Computed properties of Al4In4Sb7As (Fmm2)

Al4In4Sb7As was modelled from In8P7As (Fmm2; itself made from InP by substitution) by replacing P by Sb, then replacing 50% of the In by Al in an ordered pattern.

We optimised the atoms and lattice with plane-wave PBEsol in VASP, keeping the symmetry. We then ran the hybrid PBEsol0 (VASP) and LAK (VASP) on the result. For comparison we relaxed it with the machine-learned potential PET-OMAD-S.

Computing times, on virtual CPUs of a shared server
Method | k-points | One run
PBEsol (VASP) | 4×4×4 | 2.7 min on 4 CPUs
LAK (VASP) | 4×4×4 | 11 min on 4 CPUs
PBEsol0 (VASP) | 2×2×2 | 9.1 min on 6 CPUs
PET-OMAD-S | n/a | under 1 s on 1 CPU
One run is the wall time to compute the 16-atom cell from scratch, at fixed geometry with those k-points, plus any analysis of its bands, orbitals and charges, which differs between methods.

Property | Method and value
Band gap (eV) | PBEsol gives 0.40, PBEsol0 gives 1.82, LAK gives 1.13
Formation energy (eV/atom) | PBEsol gives −0.107, PET-OMAD-S gives −0.109
Volume per atom (Å³) | PBEsol gives 30.95, PET-OMAD-S gives 30.82
Bulk modulus (GPa) | PET-OMAD-S gives 47
Harmonic-mean electron mass (m_e) | PBEsol gives 0.037
Harmonic-mean hole mass (m_e) | PBEsol gives 0.08

In PBEsol the gap is direct; the valence edge is mainly Sb p.

At 0 K, PET-OMAD-S finds no imaginary vibration in a supercell of 32 atoms. Its PBEsol energy of mixing from In8Sb7As and Al8Sb7As in the Fmm2 structure is +8 meV/atom.

Orthorhombic, Fmm2 (No. 42), with a = 8.874 Å, b = 17.781 Å, c = 12.554 Å
Sb 8c (0, 0.2465, 0.3829), 16e (0.250, 0.1230, 0.1166), 4a (0, 0, 0.8842)
As 4a (0, 0, 0.3836)
Al 8b (1/4, 1/4, 0.0020), 8d (0.237, 0, 0.4935)
In 8c (0, 0.1175, 0.2535), 8c (0, 0.3738, 0.2510)